Relaxed structures: Al15GeC8O8

A second Ge atom was put on Al sites at different distances from the first, in Ge-doped Al2CO. All runs used one cell of 32 atoms, in which the atoms and the lattice relaxed.

Al15GeC8O8 (R-3m), relaxed in r2SCAN (VASP):
{"group": "R-3m", "cell": {"a": 6.147, "c": 29.427}, "sites": [["Al", "3b", 0, 0, 0.5], ["Al", "6c", 0, 0, 0.2612], ["Al", "9d", 0, 0.5, 0.5], ["Al", "9e", 0, 0.5, 0], ["Al", "18h", 0.0018, 0.5009, 0.262], ["C", "6c", 0, 0, 0.3769], ["C", "18h", 0.0024, 0.5012, 0.3786], ["Ge", "3a", 0, 0, 0], ["O", "6c", 0, 0, 0.1969], ["O", "18h", 0.0023, 0.5012, 0.1982]]}

Al15GeC8O8 (R-3m), relaxed in PBEsol (VASP):
{"group": "R-3m", "cell": {"a": 6.16, "c": 29.509}, "sites": [["Al", "3b", 0, 0, 0.5], ["Al", "6c", 0, 0, 0.2612], ["Al", "9d", 0, 0.5, 0.5], ["Al", "9e", 0, 0.5, 0], ["Al", "18h", 0.002, 0.501, 0.2619], ["C", "6c", 0, 0, 0.3766], ["C", "18h", 0.0018, 0.5009, 0.3781], ["Ge", "3a", 0, 0, 0], ["O", "6c", 0, 0, 0.197], ["O", "18h", 0.0021, 0.5011, 0.1981]]}

Al7GeC4O4 (Cm), close pair, relaxed in r2SCAN (VASP):
{"group": "Cm", "cell": {"a": 10.742, "b": 6.153, "c": 10.568, "beta": 110.33}, "sites": [["Al", "2a", 0.0009, 0.5, 0.0003], ["Al", "2a", 0.2374, 0.5, 0.7202], ["Al", "2a", 0.2388, 0, 0.7182], ["Al", "2a", 0.2563, 0, 0.2743], ["Al", "2a", 0.4948, 0, 0.506], ["Al", "2a", 0.4989, 0.5, 0.9976], ["Al", "4b", 0.0157, 0.2498, 0.2844], ["Al", "4b", 0.2479, 0.2461, 0.5041], ["Al", "4b", 0.2501, 0.2508, 0.0003], ["Al", "4b", 0.4848, 0.2511, 0.7158], ["C", "2a", 0.1264, 0, 0.3621], ["C", "2a", 0.1294, 0.5, 0.3635], ["C", "2a", 0.3723, 0.5, 0.6399], ["C", "2a", 0.3742, 0, 0.6327], ["C", "4b", 0.1273, 0.2534, 0.6391], ["C", "4b", 0.3702, 0.2372, 0.3524], ["Ge", "2a", 0.009, 0, 0.5102], ["Ge", "2a", 0.2738, 0.5, 0.2966], ["O", "2a", 0.1938, 0, 0.0846], ["O", "2a", 0.1971, 0.5, 0.0895], ["O", "2a", 0.3026, 0.5, 0.9104], ["O", "2a", 0.3028, 0, 0.9063], ["O", "4b", 0.0492, 0.2526, 0.9043], ["O", "4b", 0.4507, 0.2486, 0.0934]]}

Al7GeC4O4 (Cm), close pair, relaxed in PBEsol (VASP):
{"group": "Cm", "cell": {"a": 10.747, "b": 6.163, "c": 10.587, "beta": 110.25}, "sites": [["Al", "2a", 0.0008, 0, 0.0019], ["Al", "2a", 0.0034, 0.5, 0.4927], ["Al", "2a", 0.2428, 0.5, 0.7242], ["Al", "2a", 0.2615, 0.5, 0.2822], ["Al", "2a", 0.262, 0, 0.2803], ["Al", "2a", 0.4995, 0, 0], ["Al", "4b", 0.0148, 0.2487, 0.2842], ["Al", "4b", 0.2499, 0.2496, 0.0002], ["Al", "4b", 0.2515, 0.2541, 0.4961], ["Al", "4b", 0.485, 0.25, 0.7157], ["C", "2a", 0.1256, 0.5, 0.3674], ["C", "2a", 0.1277, 0, 0.3633], ["C", "2a", 0.3715, 0, 0.6364], ["C", "2a", 0.3738, 0.5, 0.6366], ["C", "4b", 0.1291, 0.2601, 0.6437], ["C", "4b", 0.3732, 0.2468, 0.363], ["Ge", "2a", 0.2285, 0, 0.705], ["Ge", "2a", 0.4927, 0.5, 0.4921], ["O", "2a", 0.1971, 0, 0.0899], ["O", "2a", 0.1973, 0.5, 0.0936], ["O", "2a", 0.3028, 0, 0.9105], ["O", "2a", 0.3054, 0.5, 0.9143], ["O", "4b", 0.0499, 0.2512, 0.9066], ["O", "4b", 0.4503, 0.248, 0.0953]]}

Al7GeC4O4 (R3m), middle pair, relaxed in r2SCAN (VASP):
{"group": "R3m", "cell": {"a": 6.165, "c": 29.786}, "sites": [["Al", "3a", 0, 0, 0.4999], ["Al", "3a", 0, 0, 0.7399], ["Al", "9b", 0.0002, 0.5001, 0.4994], ["Al", "9b", 0.1669, 0.3337, 0.5954], ["Al", "9b", 0.1687, 0.3375, 0.3339], ["Al", "9b", 0.1703, 0.3405, 0.072], ["C", "3a", 0, 0, 0.3762], ["C", "3a", 0, 0, 0.6231], ["C", "9b", 0.0035, 0.5018, 0.3801], ["C", "9b", 0.1701, 0.3402, 0.9533], ["Ge", "3a", 0, 0, 0.0053], ["Ge", "3a", 0, 0, 0.2617], ["O", "3a", 0, 0, 0.1906], ["O", "3a", 0, 0, 0.8032], ["O", "9b", 0.0019, 0.501, 0.1981], ["O", "9b", 0.1722, 0.3444, 0.1344]]}

Al7GeC4O4 (R3m), middle pair, relaxed in PBEsol (VASP):
{"group": "R3m", "cell": {"a": 6.174, "c": 29.843}, "sites": [["Al", "3a", 0, 0, 0.4999], ["Al", "3a", 0, 0, 0.74], ["Al", "9b", 0.0001, 0.5, 0.4994], ["Al", "9b", 0.0001, 0.5001, 0.2619], ["Al", "9b", 0.169, 0.3381, 0.3342], ["Al", "9b", 0.1699, 0.3398, 0.0719], ["C", "3a", 0, 0, 0.376], ["C", "3a", 0, 0, 0.6232], ["C", "9b", 0.0035, 0.5017, 0.3795], ["C", "9b", 0.1698, 0.3395, 0.9538], ["Ge", "3a", 0, 0, 0.0043], ["Ge", "3a", 0, 0, 0.262], ["O", "3a", 0, 0, 0.1913], ["O", "3a", 0, 0, 0.8033], ["O", "9b", 0.0019, 0.501, 0.198], ["O", "9b", 0.1715, 0.343, 0.1346]]}

Al7GeC4O4 (C2/m), far pair, relaxed in r2SCAN (VASP):
{"group": "C2/m", "cell": {"a": 10.75, "b": 6.202, "c": 10.427, "beta": 110.07}, "sites": [["Al", "2b", 0, 0.5, 0], ["Al", "2d", 0, 0.5, 0.5], ["Al", "4e", 0.25, 0.25, 0], ["Al", "4f", 0.25, 0.25, 0.5], ["Al", "4i", 0.2347, 0.5, 0.7135], ["Al", "4i", 0.2385, 0, 0.7123], ["Al", "8j", 0.0109, 0.2554, 0.2838], ["C", "4i", 0.1197, 0, 0.3597], ["C", "4i", 0.1244, 0.5, 0.3715], ["C", "8j", 0.1256, 0.2473, 0.6289], ["Ge", "2a", 0, 0, 0], ["Ge", "2c", 0, 0, 0.5], ["O", "4i", 0.2016, 0.5, 0.1031], ["O", "4i", 0.222, 0, 0.1009], ["O", "8j", 0.0612, 0.2826, 0.9016]]}

Al7GeC4O4 (C2/m), far pair, relaxed in PBEsol (VASP):
{"group": "C2/m", "cell": {"a": 10.767, "b": 6.21, "c": 10.456, "beta": 110.05}, "sites": [["Al", "2b", 0, 0.5, 0], ["Al", "2d", 0, 0.5, 0.5], ["Al", "4e", 0.25, 0.25, 0], ["Al", "4f", 0.25, 0.25, 0.5], ["Al", "4i", 0.2348, 0.5, 0.7136], ["Al", "4i", 0.2386, 0, 0.7126], ["Al", "8j", 0.011, 0.2552, 0.2838], ["C", "4i", 0.1202, 0, 0.361], ["C", "4i", 0.1247, 0.5, 0.3722], ["C", "8j", 0.1253, 0.2473, 0.6281], ["Ge", "2a", 0, 0, 0], ["Ge", "2c", 0, 0, 0.5], ["O", "4i", 0.2014, 0.5, 0.1025], ["O", "4i", 0.2216, 0, 0.1007], ["O", "8j", 0.0611, 0.2821, 0.9017]]}
